Relaxed structures: W3Mo2N5

Biaxial strain was applied to W3Mo2N5 in the (001) plane. Positive strain is tensile. Indices refer to the conventional cell of the ordered crystal (Cm). On the hexagonal axes of the simpler crystal in which Mo and W aren't told apart, (001) is of the type {20-21}. The atoms and the rest of the lattice relaxed, so that the only stress is the imposed one.

W3Mo2N5 (Cm), relaxed in r2SCAN (VASP):
{"group": "Cm", "cell": {"a": 12.513, "b": 2.865, "c": 5.738, "beta": 96.89}, "sites": [["Mo", "2a", 0.3004, 0, 0.6999], ["Mo", "2a", 0.4974, 0, 0.4976], ["N", "2a", 0.071, 0, 0.2594], ["N", "2a", 0.1639, 0.5, 0.6676], ["N", "2a", 0.2656, 0, 0.0716], ["N", "2a", 0.3657, 0.5, 0.4623], ["N", "2a", 0.4674, 0, 0.8718], ["W", "2a", 0.1008, 0, 0.8985], ["W", "2a", 0.1998, 0.5, 0.3018], ["W", "2a", 0.4014, 0.5, 0.1029]]}

W3Mo2N5 (Cm), relaxed in PBEsol (VASP):
{"group": "Cm", "cell": {"a": 12.439, "b": 2.851, "c": 5.702, "beta": 96.86}, "sites": [["Mo", "2a", 0.3006, 0, 0.6997], ["Mo", "2a", 0.4979, 0, 0.4982], ["N", "2a", 0.0699, 0, 0.2607], ["N", "2a", 0.1647, 0.5, 0.6673], ["N", "2a", 0.2657, 0, 0.0711], ["N", "2a", 0.3659, 0.5, 0.4628], ["N", "2a", 0.4674, 0, 0.8707], ["W", "2a", 0.1007, 0, 0.8981], ["W", "2a", 0.1997, 0.5, 0.3024], ["W", "2a", 0.4009, 0.5, 0.1022]]}

W3Mo2N5 (Cm), -1% biaxial strain in the (001) plane, relaxed in r2SCAN (VASP):
{"group": "Cm", "cell": {"a": 12.385, "b": 2.836, "c": 5.797, "beta": 97.14}, "sites": [["Mo", "2a", 0.3001, 0, 0.6996], ["Mo", "2a", 0.4977, 0, 0.4976], ["N", "2a", 0.0707, 0, 0.2582], ["N", "2a", 0.1641, 0.5, 0.6679], ["N", "2a", 0.2655, 0, 0.072], ["N", "2a", 0.3663, 0.5, 0.4615], ["N", "2a", 0.4667, 0, 0.8722], ["W", "2a", 0.1007, 0, 0.8988], ["W", "2a", 0.2001, 0.5, 0.3021], ["W", "2a", 0.4014, 0.5, 0.1035]]}

W3Mo2N5 (Cm), -1% biaxial strain in the (001) plane, relaxed in PBEsol (VASP):
{"group": "Cm", "cell": {"a": 12.315, "b": 2.822, "c": 5.759, "beta": 97.11}, "sites": [["Mo", "2a", 0.0018, 0.5, 0.5017], ["Mo", "2a", 0.1995, 0.5, 0.3005], ["N", "2a", 0.0332, 0.5, 0.129], ["N", "2a", 0.1336, 0, 0.5379], ["N", "2a", 0.2345, 0.5, 0.9284], ["N", "2a", 0.3351, 0, 0.3326], ["N", "2a", 0.4305, 0.5, 0.7403], ["W", "2a", 0.099, 0, 0.8975], ["W", "2a", 0.3001, 0, 0.6972], ["W", "2a", 0.3994, 0.5, 0.1017]]}

W3Mo2N5 (Cm), -0.5% biaxial strain in the (001) plane, relaxed in r2SCAN (VASP):
{"group": "Cm", "cell": {"a": 12.447, "b": 2.851, "c": 5.767, "beta": 97.01}, "sites": [["Mo", "2a", 0.0025, 0.5, 0.5023], ["Mo", "2a", 0.1998, 0.5, 0.3002], ["N", "2a", 0.033, 0.5, 0.1281], ["N", "2a", 0.134, 0, 0.5381], ["N", "2a", 0.2345, 0.5, 0.9283], ["N", "2a", 0.3359, 0, 0.3323], ["N", "2a", 0.4292, 0.5, 0.7412], ["W", "2a", 0.0986, 0, 0.8968], ["W", "2a", 0.3001, 0, 0.6981], ["W", "2a", 0.3992, 0.5, 0.1013]]}

W3Mo2N5 (Cm), -0.5% biaxial strain in the (001) plane, relaxed in PBEsol (VASP):
{"group": "Cm", "cell": {"a": 12.377, "b": 2.836, "c": 5.729, "beta": 96.97}, "sites": [["Mo", "2a", 0.002, 0.5, 0.5017], ["Mo", "2a", 0.1995, 0.5, 0.3003], ["N", "2a", 0.0329, 0.5, 0.1292], ["N", "2a", 0.1339, 0, 0.5375], ["N", "2a", 0.2344, 0.5, 0.9287], ["N", "2a", 0.3352, 0, 0.3327], ["N", "2a", 0.4303, 0.5, 0.7398], ["W", "2a", 0.099, 0, 0.8976], ["W", "2a", 0.3002, 0, 0.6974], ["W", "2a", 0.3993, 0.5, 0.1018]]}

W3Mo2N5 (Cm), +0.5% biaxial strain in the (001) plane, relaxed in r2SCAN (VASP):
{"group": "Cm", "cell": {"a": 12.573, "b": 2.879, "c": 5.711, "beta": 96.79}, "sites": [["Mo", "2a", 0.0026, 0.5, 0.5025], ["Mo", "2a", 0.1995, 0.5, 0.3002], ["N", "2a", 0.0324, 0.5, 0.1282], ["N", "2a", 0.1346, 0, 0.5373], ["N", "2a", 0.2344, 0.5, 0.9285], ["N", "2a", 0.3363, 0, 0.3325], ["N", "2a", 0.4287, 0.5, 0.7401], ["W", "2a", 0.0986, 0, 0.8972], ["W", "2a", 0.3003, 0, 0.6984], ["W", "2a", 0.3992, 0.5, 0.1017]]}

W3Mo2N5 (Cm), +0.5% biaxial strain in the (001) plane, relaxed in PBEsol (VASP):
{"group": "Cm", "cell": {"a": 12.502, "b": 2.865, "c": 5.676, "beta": 96.75}, "sites": [["Mo", "2a", 0.3006, 0, 0.6997], ["Mo", "2a", 0.4978, 0, 0.4981], ["N", "2a", 0.0701, 0, 0.2612], ["N", "2a", 0.1645, 0.5, 0.6673], ["N", "2a", 0.2657, 0, 0.071], ["N", "2a", 0.3657, 0.5, 0.4631], ["N", "2a", 0.4676, 0, 0.8708], ["W", "2a", 0.1007, 0, 0.8979], ["W", "2a", 0.1996, 0.5, 0.3022], ["W", "2a", 0.401, 0.5, 0.102]]}

W3Mo2N5 (Cm), +1% biaxial strain in the (001) plane, relaxed in r2SCAN (VASP):
{"group": "Cm", "cell": {"a": 12.635, "b": 2.894, "c": 5.686, "beta": 96.69}, "sites": [["Mo", "2a", 0.3006, 0, 0.6998], ["Mo", "2a", 0.4973, 0, 0.4972], ["N", "2a", 0.0717, 0, 0.2604], ["N", "2a", 0.1635, 0.5, 0.6675], ["N", "2a", 0.2655, 0, 0.0714], ["N", "2a", 0.3651, 0.5, 0.463], ["N", "2a", 0.4679, 0, 0.872], ["W", "2a", 0.1009, 0, 0.8981], ["W", "2a", 0.1996, 0.5, 0.3014], ["W", "2a", 0.4013, 0.5, 0.1026]]}

W3Mo2N5 (Cm), +1% biaxial strain in the (001) plane, relaxed in PBEsol (VASP):
{"group": "Cm", "cell": {"a": 12.564, "b": 2.879, "c": 5.652, "beta": 96.64}, "sites": [["Mo", "2a", 0.3008, 0, 0.6996], ["Mo", "2a", 0.4978, 0, 0.4978], ["N", "2a", 0.0704, 0, 0.2617], ["N", "2a", 0.1643, 0.5, 0.6674], ["N", "2a", 0.2656, 0, 0.071], ["N", "2a", 0.3654, 0.5, 0.4634], ["N", "2a", 0.4678, 0, 0.871], ["W", "2a", 0.1007, 0, 0.8977], ["W", "2a", 0.1996, 0.5, 0.3019], ["W", "2a", 0.4009, 0.5, 0.1018]]}

W3Mo2N5 (Cm), +1% biaxial strain in the (001) plane, other dimensions held, relaxed in r2SCAN (VASP):
{"group": "Cm", "cell": {"a": 12.635, "b": 2.894, "c": 5.739, "beta": 96.97}, "sites": [["Mo", "2a", 0.3002, 0, 0.6997], ["Mo", "2a", 0.4968, 0, 0.4971], ["N", "2a", 0.0724, 0, 0.2583], ["N", "2a", 0.1632, 0.5, 0.6675], ["N", "2a", 0.2656, 0, 0.0716], ["N", "2a", 0.3653, 0.5, 0.4633], ["N", "2a", 0.4672, 0, 0.8723], ["W", "2a", 0.101, 0, 0.8982], ["W", "2a", 0.1998, 0.5, 0.3012], ["W", "2a", 0.4019, 0.5, 0.1041]]}

W3Mo2N5 (Cm), +1% biaxial strain in the (001) plane, other dimensions held, relaxed in PBEsol (VASP):
{"group": "Cm", "cell": {"a": 12.564, "b": 2.879, "c": 5.703, "beta": 96.93}, "sites": [["Mo", "2a", 0.3006, 0, 0.6997], ["Mo", "2a", 0.4977, 0, 0.498], ["N", "2a", 0.0707, 0, 0.2604], ["N", "2a", 0.1642, 0.5, 0.6675], ["N", "2a", 0.2655, 0, 0.0713], ["N", "2a", 0.3657, 0.5, 0.4631], ["N", "2a", 0.4675, 0, 0.8711], ["W", "2a", 0.1007, 0, 0.8978], ["W", "2a", 0.1996, 0.5, 0.3021], ["W", "2a", 0.4011, 0.5, 0.1024]]}
